Relaxed structures: YNi4Ga2Al

In YNi4Ga2Al, every Y atom was replaced by La, Gd or Lu. Each began in the structure of YNi4Ga2Al, and the atoms and the lattice relaxed within its symmetry.

YNi4Ga2Al (R-3m), relaxed in HISS (our DFT code):
{"group": "R-3m", "cell": {"a": 4.009, "c": 24.342}, "sites": [["Al", "3b", 0, 0, 0.5], ["Ga", "6c", 0, 0, 0.241], ["Ni", "6c", 0, 0, 0.1344], ["Ni", "6c", 0, 0, 0.4064], ["Y", "3a", 0, 0, 0]]}

YNi4Ga2Al (R-3m), relaxed in HSE06 (our DFT code):
{"group": "R-3m", "cell": {"a": 4.026, "c": 24.429}, "sites": [["Al", "3b", 0, 0, 0.5], ["Ga", "6c", 0, 0, 0.2417], ["Ni", "6c", 0, 0, 0.1343], ["Ni", "6c", 0, 0, 0.4061], ["Y", "3a", 0, 0, 0]]}

LaNi4Ga2Al (R-3m), relaxed in r2SCAN (VASP):
{"group": "R-3m", "cell": {"a": 4.033, "c": 25.527}, "sites": [["Al", "3b", 0, 0, 0.5], ["Ga", "6c", 0, 0, 0.236], ["La", "3a", 0, 0, 0], ["Ni", "6c", 0, 0, 0.1352], ["Ni", "6c", 0, 0, 0.4086]]}

LaNi4Ga2Al (R-3m), relaxed in HISS (our DFT code):
{"group": "R-3m", "cell": {"a": 4.027, "c": 25.494}, "sites": [["Al", "3b", 0, 0, 0.5], ["Ga", "6c", 0, 0, 0.2356], ["La", "3a", 0, 0, 0], ["Ni", "6c", 0, 0, 0.1354], ["Ni", "6c", 0, 0, 0.4094]]}

LaNi4Ga2Al (R-3m), relaxed in HSE06 (our DFT code):
{"group": "R-3m", "cell": {"a": 4.043, "c": 25.551}, "sites": [["Al", "3b", 0, 0, 0.5], ["Ga", "6c", 0, 0, 0.2363], ["La", "3a", 0, 0, 0], ["Ni", "6c", 0, 0, 0.1354], ["Ni", "6c", 0, 0, 0.409]]}

GdNi4Ga2Al (R-3m), spin-polarized, relaxed in r2SCAN (VASP):
{"group": "R-3m", "cell": {"a": 4.024, "c": 24.534}, "sites": [["Al", "3b", 0, 0, 0.5], ["Ga", "6c", 0, 0, 0.2402], ["Gd", "3a", 0, 0, 0], ["Ni", "6c", 0, 0, 0.134], ["Ni", "6c", 0, 0, 0.4059]]}

GdNi4Ga2Al (R-3m), spin-polarized, relaxed in HISS (our DFT code):
{"group": "R-3m", "cell": {"a": 4.017, "c": 24.572}, "sites": [["Al", "3b", 0, 0, 0.5], ["Ga", "6c", 0, 0, 0.2395], ["Gd", "3a", 0, 0, 0], ["Ni", "6c", 0, 0, 0.1344], ["Ni", "6c", 0, 0, 0.4069]]}

GdNi4Ga2Al (R-3m), spin-polarized, relaxed in HSE06 (our DFT code):
{"group": "R-3m", "cell": {"a": 4.034, "c": 24.682}, "sites": [["Al", "3b", 0, 0, 0.5], ["Ga", "6c", 0, 0, 0.2404], ["Gd", "3a", 0, 0, 0], ["Ni", "6c", 0, 0, 0.1346], ["Ni", "6c", 0, 0, 0.4067]]}

LuNi4Ga2Al (R-3m), relaxed in HISS (our DFT code):
{"group": "R-3m", "cell": {"a": 4.035, "c": 23.32}, "sites": [["Al", "3b", 0, 0, 0.5], ["Ga", "6c", 0, 0, 0.2426], ["Lu", "3a", 0, 0, 0], ["Ni", "6c", 0, 0, 0.132], ["Ni", "6c", 0, 0, 0.4024]]}

LuNi4Ga2Al (R-3m), relaxed in HSE06 (our DFT code):
{"group": "R-3m", "cell": {"a": 4.039, "c": 23.647}, "sites": [["Al", "3b", 0, 0, 0.5], ["Ga", "6c", 0, 0, 0.2433], ["Lu", "3a", 0, 0, 0], ["Ni", "6c", 0, 0, 0.1325], ["Ni", "6c", 0, 0, 0.4031]]}
